Relaxed structures: BN

The crystal structure of BN was changed from R3m to P63/mmc, P-6m2 or rocksalt. The composition was held, and the atoms and the lattice relaxed within each structure's symmetry.

BN (P63/mmc), unstable to distortion according to a learned potential, relaxed in LDA (SIESTA):
{"group": "P6_3/mmc", "cell": {"a": 2.5, "c": 6.252}, "sites": [["B", "2b", 0, 0, 0.25], ["N", "2d", "1/3", "2/3", 0.75]]}

BN (P-6m2), relaxed in LDA (SIESTA):
{"group": "P-6m2", "cell": {"a": 2.501, "c": 6.232}, "sites": [["B", "1a", 0, 0, 0], ["B", "1d", "1/3", "2/3", 0.5], ["N", "1c", "1/3", "2/3", 0], ["N", "1f", "2/3", "1/3", 0.5]]}

BN (Fm-3m), unstable to distortion according to a learned potential, relaxed in rVV10 (our DFT code):
{"group": "Fm-3m", "cell": {"a": 3.528}, "sites": [["B", "4a", 0, 0, 0], ["N", "4b", 0, 0, 0.5]]}

BN (Fm-3m), unstable to distortion according to a learned potential, relaxed in r2SCAN+rVV10 (our DFT code):
{"group": "Fm-3m", "cell": {"a": 3.489}, "sites": [["B", "4a", 0, 0, 0], ["N", "4b", 0, 0, 0.5]]}
